Relaxed structures: Cd4Se3Te

In Cd4Se3Te, every Cd atom was replaced by Hg or Pb. Each began in the structure of Cd4Se3Te, and the atoms and the lattice relaxed within its symmetry.

Cd4Se3Te (Cm), relaxed in BEEF-vdW (VASP):
{"group": "Cm", "cell": {"a": 16.645, "b": 4.5, "c": 7.777, "beta": 117.81}, "sites": [["Cd", "2a", 0.0004, 0.5, 0.1775], ["Cd", "2a", 0.2493, 0, 0.5862], ["Cd", "2a", 0.2576, 0.5, 0.0882], ["Cd", "2a", 0.4915, 0.5, 0.6469], ["Se", "2a", 0.0628, 0, 0.3973], ["Se", "2a", 0.3076, 0.5, 0.4759], ["Se", "2a", 0.3157, 0, 0.9821], ["Te", "2a", 0.0633, 0.5, 0.8942]]}

Cd4Se3Te (Cm), relaxed in HISS (our DFT code):
{"group": "Cm", "cell": {"a": 16.251, "b": 4.393, "c": 7.606, "beta": 117.88}, "sites": [["Cd", "2a", 0.0004, 0.5, 0.1784], ["Cd", "2a", 0.2495, 0, 0.5858], ["Cd", "2a", 0.258, 0.5, 0.0883], ["Cd", "2a", 0.4914, 0.5, 0.6467], ["Se", "2a", 0.0627, 0, 0.3976], ["Se", "2a", 0.3074, 0.5, 0.4753], ["Se", "2a", 0.3156, 0, 0.9814], ["Te", "2a", 0.0632, 0.5, 0.8947]]}

Cd4Se3Te (Cm), relaxed in optB88-vdW (CP2K):
{"group": "Cm", "cell": {"a": 16.565, "b": 4.478, "c": 7.732, "beta": 117.75}, "sites": [["Cd", "2a", 0.0009, 0.5, 0.1778], ["Cd", "2a", 0.2491, 0, 0.5871], ["Cd", "2a", 0.2582, 0.5, 0.0888], ["Cd", "2a", 0.4904, 0.5, 0.645], ["Se", "2a", 0.0629, 0, 0.3972], ["Se", "2a", 0.3069, 0.5, 0.4759], ["Se", "2a", 0.3163, 0, 0.9831], ["Te", "2a", 0.0636, 0.5, 0.8933]]}

Hg4Se3Te (Cm), relaxed in PBEsol (our DFT code):
{"group": "Cm", "cell": {"a": 16.293, "b": 4.406, "c": 7.615, "beta": 117.8}, "sites": [["Hg", "2a", 0.0047, 0.5, 0.1799], ["Hg", "2a", 0.2496, 0, 0.59], ["Hg", "2a", 0.2572, 0.5, 0.0836], ["Hg", "2a", 0.488, 0.5, 0.646], ["Se", "2a", 0.0627, 0, 0.4003], ["Se", "2a", 0.305, 0.5, 0.4722], ["Se", "2a", 0.318, 0, 0.9847], ["Te", "2a", 0.0631, 0.5, 0.8915]]}

Hg4Se3Te (Cm), relaxed in BEEF-vdW (VASP):
{"group": "Cm", "cell": {"a": 16.883, "b": 4.555, "c": 7.875, "beta": 117.69}, "sites": [["Hg", "2a", 0.006, 0.5, 0.1806], ["Hg", "2a", 0.2488, 0, 0.5897], ["Hg", "2a", 0.257, 0.5, 0.0813], ["Hg", "2a", 0.4867, 0.5, 0.6475], ["Se", "2a", 0.0625, 0, 0.4017], ["Se", "2a", 0.3049, 0.5, 0.4712], ["Se", "2a", 0.3188, 0, 0.9846], ["Te", "2a", 0.0635, 0.5, 0.8915]]}

Hg4Se3Te (Cm), relaxed in HISS (our DFT code):
{"group": "Cm", "cell": {"a": 16.287, "b": 4.41, "c": 7.604, "beta": 117.72}, "sites": [["Hg", "2a", 0.0039, 0.5, 0.1796], ["Hg", "2a", 0.2492, 0, 0.5874], ["Hg", "2a", 0.2568, 0.5, 0.0832], ["Hg", "2a", 0.4896, 0.5, 0.6493], ["Se", "2a", 0.0623, 0, 0.3993], ["Se", "2a", 0.3062, 0.5, 0.4736], ["Se", "2a", 0.3172, 0, 0.9834], ["Te", "2a", 0.063, 0.5, 0.8925]]}

Hg4Se3Te (Cm), relaxed in optB88-vdW (CP2K):
{"group": "Cm", "cell": {"a": 16.733, "b": 4.512, "c": 7.794, "beta": 117.53}, "sites": [["Hg", "2a", 0.0202, 0, 0.3543], ["Hg", "2a", 0.2396, 0, 0.9211], ["Hg", "2a", 0.2536, 0.5, 0.4076], ["Hg", "2a", 0.4877, 0, 0.815], ["Se", "2a", 0.1766, 0.5, 0.0129], ["Se", "2a", 0.2005, 0, 0.5346], ["Se", "2a", 0.4389, 0.5, 0.5942], ["Te", "2a", 0.4346, 0, 0.1121]]}

Pb4Se3Te (Imm2), unstable to distortion according to a learned potential, relaxed in PBEsol (our DFT code):
{"group": "Imm2", "cell": {"a": 4.793, "b": 12.435, "c": 9.702}, "sites": [["Pb", "2a", 0, 0, 0.3274], ["Pb", "2b", 0, 0.5, 0.3474], ["Pb", "4d", 0, 0.2563, 0.6654], ["Se", "2b", 0, 0.5, 0.6595], ["Se", "4d", 0, 0.2499, 0.3419], ["Te", "2a", 0, 0, 0.6513]]}

Hg4Se3Te (Cm), held on the lattice of Cd4Se3Te, relaxed in PBEsol (our DFT code):
{"group": "Cm", "cell": {"a": 16.165, "b": 4.378, "c": 7.562, "beta": 117.86}, "sites": [["Hg", "2a", 0.0156, 0, 0.354], ["Hg", "2a", 0.2416, 0, 0.9193], ["Hg", "2a", 0.2512, 0.5, 0.4086], ["Hg", "2a", 0.4915, 0, 0.8172], ["Se", "2a", 0.1795, 0.5, 0.0139], ["Se", "2a", 0.1981, 0, 0.5318], ["Se", "2a", 0.4381, 0.5, 0.5967], ["Te", "2a", 0.4362, 0, 0.1102]]}

Hg4Se3Te (Cm), held on the lattice of Cd4Se3Te, relaxed in BEEF-vdW (VASP):
{"group": "Cm", "cell": {"a": 16.646, "b": 4.501, "c": 7.778, "beta": 117.81}, "sites": [["Hg", "2a", 0.0132, 0.5, 0.1854], ["Hg", "2a", 0.2467, 0, 0.592], ["Hg", "2a", 0.2598, 0.5, 0.0771], ["Hg", "2a", 0.4803, 0.5, 0.6484], ["Se", "2a", 0.0607, 0, 0.406], ["Se", "2a", 0.2994, 0.5, 0.4645], ["Se", "2a", 0.3231, 0, 0.9867], ["Te", "2a", 0.065, 0.5, 0.8883]]}

Hg4Se3Te (Cm), held on the lattice of Cd4Se3Te, relaxed in r2SCAN (our DFT code):
{"group": "Cm", "cell": {"a": 16.309, "b": 4.419, "c": 7.632, "beta": 117.86}, "sites": [["Hg", "2a", 0.0112, 0.5, 0.1841], ["Hg", "2a", 0.2479, 0, 0.5927], ["Hg", "2a", 0.2592, 0.5, 0.0792], ["Hg", "2a", 0.4822, 0.5, 0.6462], ["Se", "2a", 0.0612, 0, 0.404], ["Se", "2a", 0.3005, 0.5, 0.4667], ["Se", "2a", 0.3218, 0, 0.987], ["Te", "2a", 0.0643, 0.5, 0.8885]]}

Hg4Se3Te (Cm), held on the lattice of Cd4Se3Te, relaxed in HISS (our DFT code):
{"group": "Cm", "cell": {"a": 16.251, "b": 4.394, "c": 7.606, "beta": 117.88}, "sites": [["Hg", "2a", 0.0045, 0.5, 0.1808], ["Hg", "2a", 0.2495, 0, 0.5876], ["Hg", "2a", 0.2567, 0.5, 0.0821], ["Hg", "2a", 0.4892, 0.5, 0.6491], ["Se", "2a", 0.0624, 0, 0.4007], ["Se", "2a", 0.3057, 0.5, 0.472], ["Se", "2a", 0.3174, 0, 0.9829], ["Te", "2a", 0.0629, 0.5, 0.8931]]}
